Crystal record: Ti5MoSb2 (P-4m2)

Ti5MoSb2 was derived from Ti5TaSb2 (P-4m2) by replacing Ta by Mo.

Method
PBEsol: plane-wave DFT, gave the structure
HSE06: hybrid DFT, relaxed for itself
PET-OMat-S: machine-learned potential, relaxed for itself
r2SCAN: meta-GGA DFT, relaxed for itself

Computing times, on virtual CPUs of a shared AMD EPYC server
Method | k-points | One run
PBEsol | 8×8×8 | 64 s on 1 CPU
r2SCAN | 8×8×8 | 96 s on 1 CPU
HSE06 | 7×7×7 | 88 s on 8 CPUs
PET-OMat-S | n/a | under 1 s on 1 CPU
One run is the wall time to compute the 8-atom cell from scratch, at fixed geometry with those k-points, plus any analysis of its bands, orbitals and charges, which differs between methods.

HSE06 tends to make a metal's bands too wide and its moments too large, so a GGA is often nearer to measurement. The density of states is a broadened average over interpolated bands, and can be 20% or more from the value at the Fermi level itself.

Properties
Formation energy (eV/atom): PBEsol gives −0.419, HSE06 gives −0.404, PET-OMat-S gives −0.379, r2SCAN gives −0.412
Volume per atom (Å³): PBEsol gives 16.78, HSE06 gives 17.04, PET-OMat-S gives 17.36, r2SCAN gives 17.23
Bulk modulus (GPa): PBEsol gives 148, PET-OMat-S gives 129
Density of states at E_F (states/eV per atom): PBEsol gives 1.47, HSE06 gives 1.00, r2SCAN gives 1.38
Shear modulus (GPa): PBEsol gives 37, PET-OMat-S gives 49
Debye temperature from elasticity (K): PBEsol gives 298, PET-OMat-S gives 343
Highest phonon at Γ (cm⁻¹): PBEsol gives 300, PET-OMat-S gives 308

It has no band gap in PBEsol, and the states at the Fermi level are mainly Ti d. It has none in HSE06 either.

Stability
At 0 K, PBEsol finds no imaginary vibration in a supercell of 64 atoms.

Structure
The crystal is tetragonal (P-4m2). Its primitive cell in fractional coordinates:
a, b, c = 5.115, 5.115, 5.13 Å; α, β, γ = 90°, 90°, 90°
Ti 0 0 0
Ti 0.2494 0.5 0.258
Ti 0.5 0.7506 0.742
Ti 0.7506 0.5 0.258
Ti 0.5 0.2494 0.742
Sb 0 0.5 0.7564
Sb 0.5 0 0.2436
Mo 0 0 0.5